Relaxed structures from a DFT study of interstitial H in Si2CN4 (Aea2)

They can include metastable forms and reference structures, such as a clean host or a free molecule. Learned potentials proposed many of the starting structures, and made any amorphous part.

A periodic cell (C12HN48Si24, charge +1), relaxed in r2SCAN:
85
Lattice="10.9346 0 0 5.4673 -6.963 -7.2743 5.4673 6.963 -7.2743" pbc="T T T"
C 10.935 0.023 -14.282
C 16.398 0.015 -14.292
C 13.665 -0.031 -11.89
C 19.189 0.033 -11.88
N 13.51 1.169 -11.862
N 19.069 1.237 -11.853
N 13.805 -1.221 -11.849
N 19.342 -1.162 -11.843
H 11.093 2.092 -11.738
N 11.535 2.981 -11.432
Si 13.138 -4.15 -9.693
Si 7.658 -4.131 -9.71
Si 10.395 -2.854 -9.707
Si 15.864 -2.815 -9.71
Si 16.928 2.816 -9.704
Si 8.717 4.173 -9.697
Si 14.191 4.155 -9.696
Si 11.438 2.782 -9.614
C 10.922 -0.033 -9.459
C 16.415 -0.003 -9.473
N 10.799 -1.225 -9.45
N 16.271 -1.2 -9.448
N 11.042 1.172 -9.434
N 16.56 1.193 -9.437
N 11.61 -3.817 -8.958
N 17.068 -3.808 -8.954
N 8.872 -3.157 -8.96
N 14.34 -3.143 -8.959
N 7.513 3.182 -8.963
N 12.964 3.175 -8.965
N 10.242 3.804 -8.956
N 15.705 3.79 -8.964
Si 5.986 -4.138 -7.28
Si 11.456 -4.138 -7.274
Si 8.727 -2.8 -7.288
Si 14.179 -2.79 -7.285
Si 7.662 2.823 -7.285
Si 13.141 2.843 -7.271
Si 10.397 4.166 -7.267
Si 15.872 4.158 -7.29
N 5.34 5.791 -7.063
N 11.084 -5.754 -6.965
N 8.323 -1.191 -7.01
N 13.848 -1.166 -6.964
C 8.183 0.006 -7.049
C 13.689 0.029 -7.031
N 8.042 1.202 -7.023
N 13.537 1.223 -7.033
N 10.777 5.783 -7.003
N 5.596 -5.74 -6.87
N 7.512 -3.788 -6.537
N 12.973 -3.77 -6.53
N 10.238 -3.158 -6.529
N 15.712 -3.135 -6.539
N 6.14 3.173 -6.537
N 11.614 3.179 -6.54
N 8.878 3.796 -6.539
N 14.349 3.833 -6.537
Si 7.752 -4.184 -4.898
Si 13.136 -4.123 -4.857
Si 10.401 -2.803 -4.855
Si 4.901 -2.75 -4.883
Si 5.991 2.802 -4.866
Si 11.456 2.824 -4.86
Si 8.716 4.112 -4.857
Si 14.192 4.161 -4.851
N 10.761 -1.189 -4.561
C 5.579 -0.051 -4.58
C 10.933 0.004 -4.609
N 5.626 1.146 -4.634
N 11.107 1.195 -4.594
N 5.558 -1.268 -4.464
N 11.611 -3.793 -4.11
N 8.86 -3.159 -4.106
N 3.416 -3.115 -4.112
N 7.5 3.145 -4.103
N 12.964 3.199 -4.11
N 4.771 3.76 -4.111
N 10.231 3.781 -4.109
C 2.735 0.02 -2.183
C 8.214 0.002 -2.171
N 2.573 1.213 -2.162
N 2.901 -1.173 -2.141
N 8.348 -1.196 -2.133
N 8.08 1.199 -2.146

A periodic cell (C12HN48Si24, charge -1), relaxed in r2SCAN:
85
Lattice="10.9346 0 0 5.4673 -6.963 -7.2743 5.4673 6.963 -7.2743" pbc="T T T"
C 16.405 0.002 -14.311
C 13.686 0.011 -11.866
C 19.119 -0.012 -11.867
N 13.847 -1.184 -11.831
N 19.245 -1.209 -11.81
N 13.56 1.208 -11.817
N 18.954 1.182 -11.837
Si 7.673 -4.142 -9.692
Si 13.139 -4.139 -9.693
Si 10.402 -2.82 -9.698
Si 15.885 -2.83 -9.685
Si 11.476 2.821 -9.697
Si 16.923 2.835 -9.681
Si 8.74 4.139 -9.691
Si 14.202 4.144 -9.691
C 10.939 0.001 -9.47
C 16.403 0.003 -9.451
N 10.788 -1.195 -9.437
N 16.247 -1.193 -9.425
N 11.09 1.197 -9.432
N 16.558 1.2 -9.417
N 17.091 -3.811 -8.954
N 11.62 -3.787 -8.946
N 8.888 -3.164 -8.944
N 14.359 -3.176 -8.944
N 7.516 3.178 -8.944
N 12.99 3.164 -8.939
N 10.258 3.788 -8.944
N 15.719 3.822 -8.949
Si 5.983 -4.258 -7.261
Si 11.466 -4.138 -7.27
Si 8.719 -2.824 -7.264
Si 14.214 -2.837 -7.261
Si 7.664 2.833 -7.262
Si 13.154 2.819 -7.26
Si 10.409 4.141 -7.269
Si 15.894 4.253 -7.252
N 11.08 -5.764 -7.005
N 8.372 -1.186 -7.001
N 13.808 -1.212 -7.002
C 8.217 0.009 -7.036
C 13.655 -0.016 -7.035
N 8.069 1.206 -7.012
N 13.493 1.179 -7.007
N 10.793 5.769 -7.011
N 5.641 -5.81 -6.842
N 5.274 5.812 -6.824
N 7.513 -3.79 -6.52
N 12.982 -3.802 -6.516
N 10.252 -3.166 -6.522
N 15.731 -3.174 -6.531
N 6.148 3.168 -6.528
N 11.622 3.167 -6.521
N 8.895 3.799 -6.514
N 14.362 3.784 -6.52
Si 7.676 -4.148 -4.853
Si 4.943 -2.832 -4.859
Si 5.996 2.827 -4.856
Si 14.2 4.149 -4.854
Si 13.147 -4.155 -4.838
Si 10.405 -2.824 -4.842
Si 11.471 2.823 -4.841
Si 8.727 4.155 -4.837
N 5.29 -1.194 -4.591
N 10.784 -1.195 -4.584
C 5.471 -0.002 -4.616
C 10.936 0 -4.61
N 5.65 1.19 -4.578
N 11.086 1.196 -4.577
N 6.17 -3.772 -4.089
N 11.627 -3.789 -4.093
N 3.427 -3.178 -4.092
N 8.89 -3.162 -4.097
N 7.514 3.174 -4.094
N 12.986 3.163 -4.097
N 4.772 3.774 -4.091
N 10.249 3.793 -4.098
N 2.919 -1.193 -2.164
N 8.304 -1.201 -2.17
C 2.771 0.004 -2.197
C 8.171 -0.004 -2.193
N 2.633 1.2 -2.177
N 8.025 1.193 -2.166
H 11.007 -0.029 -1.27
C 10.955 -0.009 -0.159

A periodic cell (C12HN48Si24, atomic moments summing to 0.7 μB), relaxed in r2SCAN:
85
Lattice="10.9346 0 0 5.4673 -6.963 -7.2743 5.4673 6.963 -7.2743" pbc="T T T"
C 16.406 0.001 -14.308
C 13.676 0.009 -11.879
C 19.133 -0.011 -11.878
N 18.981 1.185 -11.853
N 13.828 -1.186 -11.846
N 19.273 -1.207 -11.835
N 13.532 1.205 -11.845
Si 7.679 -4.143 -9.693
Si 13.142 -4.14 -9.693
Si 10.406 -2.817 -9.695
Si 15.876 -2.817 -9.695
Si 11.471 2.816 -9.694
Si 16.933 2.82 -9.692
Si 8.735 4.138 -9.693
Si 14.197 4.143 -9.692
C 10.939 0 -9.46
N 10.789 -1.196 -9.431
N 16.257 -1.195 -9.419
C 16.404 0.002 -9.447
N 11.089 1.196 -9.425
N 16.549 1.199 -9.41
N 17.088 -3.805 -8.951
N 11.622 -3.792 -8.95
N 8.889 -3.167 -8.943
N 14.36 -3.17 -8.947
N 7.515 3.172 -8.946
N 12.987 3.166 -8.94
N 10.254 3.791 -8.948
N 15.723 3.81 -8.949
Si 6.003 -4.152 -7.267
Si 11.469 -4.145 -7.271
Si 8.735 -2.815 -7.265
Si 14.199 -2.827 -7.269
Si 7.676 2.823 -7.268
Si 13.14 2.811 -7.262
Si 10.406 4.146 -7.27
Si 15.873 4.158 -7.263
N 11.077 -5.765 -7
N 8.365 -1.19 -6.997
N 13.828 -1.204 -6.991
C 8.208 0.005 -7.031
C 13.667 -0.01 -7.029
N 8.051 1.199 -7.002
N 13.503 1.184 -7.004
N 10.798 5.767 -7.006
N 5.654 -5.779 -6.924
N 5.268 5.784 -6.906
N 7.52 -3.786 -6.52
N 12.985 -3.799 -6.519
N 10.257 -3.168 -6.523
N 15.715 -3.181 -6.522
N 6.16 3.178 -6.523
N 11.617 3.168 -6.522
N 8.89 3.798 -6.519
N 14.355 3.783 -6.519
Si 13.144 -4.154 -4.842
Si 7.678 -4.138 -4.844
Si 4.942 -2.823 -4.847
Si 10.412 -2.821 -4.844
Si 5.998 2.82 -4.848
Si 11.464 2.818 -4.844
Si 14.198 4.138 -4.845
Si 8.73 4.153 -4.842
N 5.299 -1.194 -4.588
N 10.793 -1.198 -4.569
C 5.471 -0.001 -4.613
C 10.937 -0.001 -4.601
N 5.642 1.192 -4.577
N 11.08 1.196 -4.561
N 6.16 -3.788 -4.094
N 11.626 -3.798 -4.097
N 3.426 -3.178 -4.094
N 8.894 -3.165 -4.094
N 7.513 3.176 -4.095
N 12.981 3.165 -4.095
N 4.781 3.786 -4.095
N 10.25 3.797 -4.099
N 2.892 -1.198 -2.152
C 2.749 -0.001 -2.186
C 8.193 0 -2.185
N 2.587 1.193 -2.152
N 8.053 1.197 -2.156
N 8.346 -1.196 -2.149
H 10.998 -0.013 -1.232
C 10.948 -0.005 -0.102

A periodic cell (C12HN48Si24, charge +1), relaxed in r2SCAN:
85
Lattice="10.9346 0 0 5.4673 -6.963 -7.2743 5.4673 6.963 -7.2743" pbc="T T T"
C 16.461 -0.033 -14.393
C 10.92 0.045 -14.295
N 13.792 -1.112 -11.862
C 13.695 0.09 -11.901
N 13.608 1.293 -11.881
N 19.318 -1.196 -11.845
C 19.116 -0.008 -11.84
N 18.913 1.18 -11.776
Si 7.646 -4.14 -9.706
Si 13.122 -4.075 -9.735
Si 10.392 -2.877 -9.709
Si 15.859 -2.761 -9.691
Si 11.441 2.743 -9.72
Si 16.899 2.864 -9.689
Si 14.153 4.096 -9.675
Si 8.727 4.155 -9.703
C 10.977 -0.086 -9.491
N 11.104 1.112 -9.495
N 10.865 -1.285 -9.428
N 16.15 -1.13 -9.379
C 16.32 0.065 -9.407
N 16.474 1.261 -9.368
N 11.606 -3.884 -8.956
N 17.077 -3.738 -8.952
N 7.479 3.23 -8.953
N 10.226 3.704 -8.967
N 15.687 3.883 -8.953
N 8.88 -3.191 -8.95
N 14.348 -3.203 -8.942
N 12.958 3.11 -8.94
H 12.657 5.574 -8.485
Si 11.426 -4.172 -7.255
Si 5.993 -4.096 -7.275
Si 14.155 -2.856 -7.258
Si 8.732 -2.763 -7.289
Si 7.673 2.886 -7.28
Si 10.422 4.123 -7.311
Si 15.837 4.192 -7.257
N 11.068 5.721 -7.266
Si 13.122 2.761 -7.248
N 8.418 -1.116 -7.08
C 8.251 0.079 -7.067
N 10.99 -5.801 -6.973
N 5.687 -5.736 -7.01
N 13.702 -1.252 -7
C 13.612 -0.05 -7.009
N 13.515 1.152 -6.955
N 8.094 1.274 -6.994
N 16.14 5.827 -6.98
N 12.957 -3.868 -6.521
N 7.493 -3.69 -6.524
N 10.236 -3.16 -6.517
N 15.68 -3.17 -6.523
N 11.596 3.136 -6.521
N 6.147 3.232 -6.542
N 14.322 3.782 -6.529
N 8.889 3.898 -6.547
Si 7.656 -4.074 -4.861
Si 6.001 2.825 -4.881
Si 8.727 4.237 -4.865
Si 13.102 -4.163 -4.824
Si 4.908 -2.816 -4.848
Si 10.389 -2.768 -4.841
Si 11.424 2.847 -4.832
Si 14.182 4.135 -4.844
N 5.286 -1.19 -4.577
N 10.789 -1.151 -4.579
C 5.494 -0.003 -4.635
C 10.892 0.051 -4.577
N 5.725 1.181 -4.625
N 10.975 1.252 -4.495
N 6.132 -3.791 -4.104
N 11.579 -3.767 -4.096
N 3.388 -3.167 -4.106
N 8.84 -3.056 -4.088
N 7.512 3.236 -4.121
N 12.951 3.182 -4.105
N 4.761 3.736 -4.108
N 10.238 3.881 -4.105
N 8.06 1.155 -2.327
C 2.753 0.01 -2.18
C 8.065 -0.005 -2.161
N 2.515 1.191 -2.194
N 2.998 -1.169 -2.113
N 7.975 -1.252 -1.895

A periodic cell (C24HN96Si48, charge +1), relaxed in r2SCAN:
169
Lattice="0 -13.9259 0 0 0 -14.5487 10.9346 -6.963 -7.2743" pbc="T T T"
N 10.811 -8.144 -21.592
N 10.257 -17.078 -21.079
Si 7.679 -18.062 -19.403
Si 10.371 -16.68 -19.427
Si 8.739 -9.778 -19.393
N 8.42 -8.137 -19.113
C 8.264 -6.942 -19.15
N 8.142 -5.739 -19.123
N 8.896 -17.064 -18.653
N 7.51 -10.725 -18.644
N 10.249 -10.181 -18.645
Si 8.732 -16.722 -16.965
Si 7.665 -11.093 -16.97
Si 4.936 -9.776 -16.974
Si 10.405 -9.82 -16.97
Si 6.009 -4.146 -16.972
N 8.379 -15.103 -16.696
C 8.21 -13.909 -16.732
N 8.049 -12.717 -16.711
N 5.311 -8.155 -16.7
N 10.8 -8.185 -16.727
C 5.476 -6.962 -16.732
C 10.929 -6.994 -16.731
N 5.644 -5.769 -16.702
N 7.529 -17.706 -16.228
N 10.258 -17.086 -16.223
N 6.151 -10.744 -16.22
N 3.417 -10.137 -16.229
N 8.89 -10.137 -16.218
N 4.792 -3.177 -16.224
Si 0.532 -11.11 -14.552
Si 3.27 -9.767 -14.56
Si 2.207 -4.145 -14.553
Si 7.679 -18.068 -14.548
Si 4.945 -16.743 -14.548
Si 10.408 -16.728 -14.531
Si 5.996 -11.106 -14.545
Si 8.732 -9.78 -14.539
N 5.308 -15.118 -14.274
N 10.794 -15.115 -14.271
C 0.01 -13.913 -14.273
C 5.465 -13.923 -14.306
N 5.618 -12.728 -14.274
N 2.878 -8.157 -14.274
N 8.366 -8.153 -14.281
C 2.729 -6.961 -14.309
C 8.21 -6.959 -14.31
N 2.575 -5.768 -14.276
N 8.058 -5.763 -14.283
N 0.145 -12.713 -14.146
N 6.165 -17.709 -13.8
N 8.893 -17.095 -13.798
N 2.052 -10.75 -13.804
N 7.508 -10.742 -13.792
N 4.772 -10.139 -13.791
N 10.251 -10.136 -13.796
N 0.689 -3.787 -13.795
N 3.43 -3.188 -13.798
Si 2.292 -11.151 -12.166
Si 8.736 -16.738 -12.119
Si 7.666 -11.105 -12.117
Si 4.936 -9.767 -12.12
Si 10.405 -9.781 -12.118
Si 0.545 -4.16 -12.125
Si 6.012 -4.142 -12.124
Si 3.279 -2.852 -12.122
N 2.894 -15.147 -11.853
C 2.755 -13.958 -11.889
C 8.194 -13.923 -11.879
N 2.596 -12.758 -11.857
C 5.461 -6.955 -11.88
N 0.22 -5.817 -11.857
N 5.628 -5.764 -11.855
N 8.356 -15.117 -11.849
N 8.031 -12.729 -11.848
N 10.778 -8.158 -11.849
N 5.29 -8.148 -11.842
C 0.13 -7.012 -11.837
H 0.171 -11.827 -11.722
N 0.068 -8.227 -11.75
N 7.524 -17.714 -11.373
N 10.254 -17.098 -11.376
N 0.611 -10.938 -11.423
N 6.143 -10.745 -11.371
N 3.393 -10.126 -11.372
N 8.888 -10.137 -11.371
N 2.054 -3.805 -11.368
N 4.79 -3.182 -11.37
Si 7.678 -18.07 -9.697
Si 4.946 -16.745 -9.693
Si 10.411 -16.742 -9.701
Si 6.002 -11.109 -9.694
Si 3.271 -9.775 -9.686
Si 8.737 -9.778 -9.697
Si 2.215 -4.149 -9.686
Si 0.52 -11.142 -9.604
C 5.475 -13.926 -9.456
C 8.217 -6.958 -9.453
N 5.318 -15.121 -9.429
N 10.806 -15.128 -9.418
N 0.12 -12.753 -9.431
N 5.628 -12.731 -9.424
N 2.883 -8.163 -9.409
N 8.372 -8.153 -9.422
C 2.741 -6.966 -9.441
N 2.594 -5.772 -9.416
N 8.064 -5.762 -9.42
N 8.893 -17.09 -8.951
N 2.046 -10.754 -8.956
N 6.162 -17.717 -8.948
N 7.514 -10.74 -8.946
N 4.778 -10.142 -8.947
N 10.252 -10.145 -8.949
N 0.694 -3.801 -8.943
N 3.428 -3.173 -8.946
Si 8.728 -16.725 -7.284
Si 2.212 -11.106 -7.261
Si 7.676 -11.093 -7.271
Si 4.942 -9.776 -7.27
Si 10.41 -9.779 -7.279
Si 0.538 -4.141 -7.26
Si 6.006 -4.143 -7.272
Si 3.275 -2.815 -7.268
N 2.902 -15.115 -7.006
N 8.386 -15.103 -6.978
C 2.747 -13.922 -7.039
C 8.223 -13.907 -7.022
N 2.588 -12.727 -7.018
N 8.07 -12.713 -6.994
N 5.322 -8.155 -7.007
C 0.013 -6.956 -7.02
C 5.483 -6.96 -7.029
N 0.168 -5.763 -6.985
N 5.647 -5.767 -6.989
N 7.525 -17.7 -6.526
N 0.689 -10.751 -6.529
N 6.158 -10.748 -6.525
N 3.422 -10.129 -6.527
N 8.893 -10.115 -6.524
N 2.055 -3.78 -6.52
N 4.79 -3.174 -6.523
Si 4.947 -16.741 -4.847
Si 0.533 -11.112 -4.847
Si 6 -11.104 -4.849
Si 3.265 -9.777 -4.846
Si 2.212 -4.143 -4.844
N 5.332 -15.121 -4.574
C 5.486 -13.925 -4.606
N 0.157 -12.731 -4.58
N 5.644 -12.73 -4.576
N 2.889 -8.157 -4.575
C 2.737 -6.961 -4.607
N 2.586 -5.766 -4.578
C 0 -0.001 -4.607
N 6.168 -17.719 -4.102
N 2.05 -10.754 -4.101
N 4.78 -10.14 -4.099
N 0.693 -3.785 -4.099
N 3.432 -3.175 -4.099
Si 2.205 -11.118 -2.427
Si 0.538 -4.148 -2.425
Si 3.275 -2.819 -2.423
C 2.743 -13.929 -2.179
C 0.02 -6.968 -2.18
N 0.172 -5.774 -2.151
N 2.902 -15.123 -2.149
N 2.582 -12.735 -2.142
N 0.682 -10.772 -1.674
N 2.053 -3.785 -1.676

A periodic cell (C24HN96Si48, charge -1), relaxed in r2SCAN:
169
Lattice="0 -13.9259 0 0 0 -14.5487 10.9346 -6.963 -7.2743" pbc="T T T"
N 10.746 -8.111 -21.376
N 10.263 -17.099 -21.088
Si 7.68 -18.083 -19.402
Si 10.413 -16.753 -19.418
Si 8.739 -9.771 -19.415
N 10.771 -15.122 -19.131
N 8.312 -8.17 -19.085
C 8.189 -6.973 -19.144
N 8.024 -5.779 -19.115
N 8.895 -17.108 -18.655
N 7.52 -10.753 -18.654
N 10.237 -10.155 -18.643
Si 8.739 -16.747 -16.982
Si 7.673 -11.106 -16.981
Si 4.936 -9.782 -16.975
Si 10.402 -9.782 -16.98
Si 6.003 -4.144 -16.977
N 8.361 -15.122 -16.708
C 8.203 -13.927 -16.739
N 8.045 -12.733 -16.706
N 5.316 -8.158 -16.711
N 10.776 -8.158 -16.704
C 5.472 -6.963 -16.739
N 5.628 -5.768 -16.706
N 7.517 -17.708 -16.226
N 10.249 -17.106 -16.223
N 6.156 -10.751 -16.228
N 3.421 -10.13 -16.227
N 8.888 -10.14 -16.222
N 4.782 -3.18 -16.226
Si 5.995 -11.104 -14.551
Si 7.67 -18.066 -14.55
Si 4.931 -16.745 -14.55
Si 10.404 -16.748 -14.549
Si 0.512 -11.225 -14.535
Si 3.248 -9.783 -14.547
Si 8.731 -9.782 -14.549
Si 2.184 -4.135 -14.547
N 5.319 -15.122 -14.287
N 10.778 -15.121 -14.284
C 5.471 -13.926 -14.315
N 5.629 -12.731 -14.283
N 8.358 -8.155 -14.281
N 2.902 -8.148 -14.287
C 2.742 -6.953 -14.318
C 8.202 -6.961 -14.313
N 2.589 -5.758 -14.289
N 8.045 -5.766 -14.283
N 0.174 -12.777 -14.11
N 6.154 -17.711 -13.801
N 8.889 -17.102 -13.798
N 2.044 -10.75 -13.806
N 7.511 -10.747 -13.8
N 4.779 -10.135 -13.807
N 10.245 -10.14 -13.796
N 0.673 -3.792 -13.811
N 3.418 -3.174 -13.802
Si 8.734 -16.743 -12.119
Si 2.196 -11.119 -12.141
Si 7.665 -11.102 -12.123
Si 4.927 -9.785 -12.13
Si 10.403 -9.785 -12.118
Si 0.522 -4.138 -12.142
Si 5.994 -4.144 -12.125
Si 3.255 -2.809 -12.127
N 8.357 -15.118 -11.863
C 2.745 -13.918 -11.87
C 8.2 -13.923 -11.893
N 8.043 -12.728 -11.864
N 5.314 -8.161 -11.862
N 10.78 -8.157 -11.866
C 0 -6.964 -11.889
C 5.47 -6.966 -11.892
N 0.163 -5.77 -11.855
N 5.626 -5.771 -11.862
N 2.908 -15.113 -11.838
N 2.621 -12.721 -11.816
N 7.51 -17.708 -11.377
N 10.249 -17.097 -11.372
N 0.698 -10.735 -11.369
N 6.149 -10.749 -11.378
N 3.415 -10.138 -11.38
N 8.885 -10.139 -11.376
N 2.04 -3.784 -11.38
N 4.774 -3.18 -11.377
Si 7.671 -18.07 -9.7
Si 10.416 -16.757 -9.685
Si 4.932 -16.746 -9.702
Si 0.534 -11.109 -9.706
Si 6 -11.107 -9.701
Si 3.262 -9.785 -9.706
Si 8.735 -9.782 -9.693
Si 2.196 -4.144 -9.708
C 5.463 -13.926 -9.465
C 10.933 -13.925 -9.462
N 8.307 -8.164 -9.457
C 2.732 -6.963 -9.465
C 8.175 -6.967 -9.475
C 0 -0.001 -9.466
N 5.307 -15.121 -9.433
N 10.779 -15.121 -9.437
N 0.159 -12.732 -9.428
N 5.619 -12.732 -9.435
N 2.889 -8.158 -9.431
N 2.574 -5.768 -9.435
N 8.029 -5.771 -9.446
N 6.153 -17.71 -8.953
N 8.888 -17.104 -8.955
N 7.515 -10.76 -8.953
N 4.779 -10.139 -8.955
N 10.248 -10.114 -8.952
N 3.418 -3.182 -8.951
N 2.046 -10.75 -8.947
N 0.686 -3.785 -8.947
Si 8.751 -16.756 -7.272
Si 2.204 -11.108 -7.274
Si 7.685 -11.109 -7.272
Si 4.94 -9.785 -7.278
Si 10.423 -9.666 -7.258
Si 0.53 -4.142 -7.273
Si 6.004 -4.145 -7.276
Si 3.265 -2.823 -7.276
N 2.889 -15.124 -7.007
N 8.345 -15.134 -7.012
C 2.733 -13.929 -7.038
C 8.191 -13.938 -7.043
N 2.576 -12.734 -7.008
N 8.03 -12.744 -7.015
N 5.306 -8.158 -7.011
C 0 -6.964 -7.039
C 5.464 -6.963 -7.042
N 0.156 -5.769 -7.008
N 5.615 -5.768 -7.012
N 7.517 -17.717 -6.528
N 6.155 -10.755 -6.533
N 0.689 -10.749 -6.523
N 3.424 -10.142 -6.526
N 8.891 -10.143 -6.531
N 2.046 -3.788 -6.523
N 4.781 -3.179 -6.527
Si 4.941 -16.746 -4.851
Si 6.008 -11.105 -4.855
Si 0.532 -11.104 -4.843
Si 3.269 -9.786 -4.849
Si 2.2 -4.145 -4.845
N 5.308 -15.119 -4.589
C 5.464 -13.924 -4.617
N 0.154 -12.73 -4.587
N 5.619 -12.729 -4.585
N 2.892 -8.16 -4.588
C 2.735 -6.966 -4.618
N 2.577 -5.771 -4.589
C 0 0.001 -4.617
N 6.161 -17.71 -4.103
N 2.05 -10.749 -4.102
N 4.786 -10.14 -4.104
N 0.686 -3.791 -4.097
N 3.425 -3.181 -4.102
Si 2.2 -11.106 -2.419
Si 0.518 -4.131 -2.41
Si 3.265 -2.82 -2.425
N 2.908 -15.118 -2.169
C 2.761 -13.921 -2.201
N 2.626 -12.725 -2.186
N 0.153 -5.766 -2.16
N 0.688 -10.773 -1.679
N 2.047 -3.785 -1.68
H 0.048 -13.942 -1.276
C 0.013 -13.931 -0.164

A periodic cell (C24HN96Si48, atomic moments summing to 0.7 μB), relaxed in r2SCAN:
169
Lattice="0 -13.9259 0 0 0 -14.5487 10.9346 -6.963 -7.2743" pbc="T T T"
N 10.737 -8.141 -21.453
N 10.248 -17.108 -21.076
Si 7.672 -18.077 -19.399
Si 10.406 -16.746 -19.401
Si 8.731 -9.782 -19.401
C 8.197 -6.968 -19.16
N 10.778 -15.121 -19.139
N 8.338 -8.165 -19.119
N 8.046 -5.773 -19.135
N 8.89 -17.105 -18.653
N 7.513 -10.756 -18.651
N 10.244 -10.142 -18.648
Si 8.732 -16.746 -16.977
Si 7.669 -11.109 -16.975
Si 4.936 -9.781 -16.976
Si 10.401 -9.782 -16.975
Si 6.001 -4.145 -16.975
N 8.356 -15.123 -16.706
C 8.201 -13.928 -16.737
N 8.045 -12.733 -16.706
N 5.312 -8.158 -16.707
N 10.777 -8.158 -16.709
C 5.467 -6.963 -16.736
N 5.622 -5.768 -16.704
N 7.515 -17.714 -16.226
N 10.247 -17.103 -16.228
N 6.152 -10.751 -16.227
N 3.419 -10.136 -16.227
N 8.886 -10.14 -16.225
N 4.782 -3.175 -16.229
Si 4.935 -16.743 -14.551
Si 10.403 -16.745 -14.552
Si 7.668 -18.069 -14.55
Si 0.532 -11.122 -14.547
Si 5.997 -11.106 -14.55
Si 3.262 -9.777 -14.548
Si 8.731 -9.781 -14.55
Si 2.2 -4.138 -14.549
N 5.311 -15.12 -14.284
N 10.78 -15.121 -14.284
C 5.467 -13.925 -14.312
N 5.621 -12.73 -14.279
N 2.892 -8.151 -14.283
N 8.357 -8.157 -14.28
C 2.736 -6.956 -14.314
C 8.201 -6.962 -14.312
N 2.579 -5.762 -14.283
N 8.045 -5.767 -14.281
N 0.177 -12.743 -14.2
N 6.152 -17.711 -13.802
N 8.887 -17.101 -13.802
N 2.046 -10.741 -13.801
N 7.513 -10.748 -13.802
N 4.78 -10.135 -13.804
N 10.248 -10.138 -13.802
N 0.685 -3.779 -13.802
N 3.419 -3.171 -13.801
Si 8.731 -16.741 -12.126
Si 2.203 -11.107 -12.127
Si 7.668 -11.105 -12.127
Si 4.935 -9.78 -12.126
Si 10.404 -9.784 -12.126
Si 0.527 -4.142 -12.127
Si 5.997 -4.143 -12.126
Si 3.262 -2.813 -12.124
N 2.888 -15.118 -11.855
N 8.356 -15.118 -11.856
C 2.735 -13.923 -11.888
C 8.201 -13.923 -11.887
N 2.59 -12.727 -11.854
N 8.046 -12.728 -11.857
N 5.314 -8.156 -11.857
N 10.788 -8.159 -11.853
C 0 -6.963 -11.894
C 5.468 -6.961 -11.887
N 0.156 -5.768 -11.863
N 5.623 -5.766 -11.855
N 7.513 -17.708 -11.377
N 10.247 -17.098 -11.377
N 0.689 -10.749 -11.375
N 6.153 -10.748 -11.377
N 3.421 -10.135 -11.377
N 8.887 -10.136 -11.378
N 2.043 -3.785 -11.378
N 4.779 -3.175 -11.378
Si 7.667 -18.068 -9.702
Si 4.933 -16.744 -9.701
Si 10.403 -16.745 -9.7
Si 0.532 -11.109 -9.7
Si 5.998 -11.109 -9.701
Si 3.264 -9.781 -9.701
Si 8.73 -9.783 -9.702
Si 2.201 -4.144 -9.703
C 5.466 -13.926 -9.461
C 2.733 -6.963 -9.463
C 8.191 -6.964 -9.468
C 0 0 -9.466
N 5.311 -15.121 -9.431
N 10.781 -15.12 -9.427
N 0.156 -12.732 -9.433
N 5.621 -12.732 -9.43
N 2.888 -8.158 -9.43
N 8.347 -8.159 -9.434
N 2.577 -5.768 -9.435
N 8.05 -5.768 -9.438
N 6.152 -17.715 -8.955
N 8.889 -17.107 -8.953
N 2.047 -10.75 -8.951
N 7.516 -10.754 -8.952
N 4.782 -10.139 -8.953
N 10.249 -10.125 -8.952
N 0.686 -3.787 -8.953
N 3.418 -3.176 -8.952
Si 8.732 -16.75 -7.276
Si 2.202 -11.109 -7.276
Si 7.671 -11.113 -7.274
Si 4.936 -9.783 -7.276
Si 10.401 -9.76 -7.27
Si 0.531 -4.145 -7.277
Si 5.999 -4.146 -7.278
Si 3.265 -2.82 -7.276
N 2.888 -15.123 -7.005
N 8.355 -15.128 -7.006
C 2.733 -13.928 -7.037
C 8.198 -13.933 -7.039
N 2.577 -12.733 -7.006
N 8.041 -12.739 -7.01
N 5.311 -8.159 -7.007
C 0 -6.963 -7.04
C 5.467 -6.964 -7.037
N 0.154 -5.768 -7.008
N 5.621 -5.769 -7.007
N 7.514 -17.718 -6.527
N 0.685 -10.752 -6.527
N 6.153 -10.755 -6.529
N 3.42 -10.141 -6.528
N 8.886 -10.149 -6.526
N 2.046 -3.789 -6.527
N 4.781 -3.178 -6.528
Si 4.937 -16.747 -4.852
Si 0.529 -11.105 -4.851
Si 5.999 -11.11 -4.852
Si 3.266 -9.783 -4.852
Si 2.202 -4.147 -4.852
N 5.31 -15.123 -4.583
C 5.465 -13.928 -4.613
N 0.146 -12.729 -4.572
N 5.619 -12.733 -4.581
N 2.887 -8.161 -4.581
C 2.732 -6.966 -4.613
N 2.577 -5.771 -4.583
C -0.001 0.001 -4.611
N 6.155 -17.715 -4.103
N 2.046 -10.752 -4.104
N 4.78 -10.141 -4.103
N 0.687 -3.789 -4.102
N 3.421 -3.18 -4.102
Si 2.204 -11.105 -2.429
Si 0.529 -4.141 -2.424
Si 3.267 -2.822 -2.427
N 2.888 -15.121 -2.161
C 2.744 -13.925 -2.194
N 2.581 -12.73 -2.161
C -0.001 -6.961 -2.181
N 0.151 -5.765 -2.15
N 0.686 -10.759 -1.68
N 2.045 -3.781 -1.678
H 0.056 -13.936 -1.236
C 0.009 -0.006 -0.105
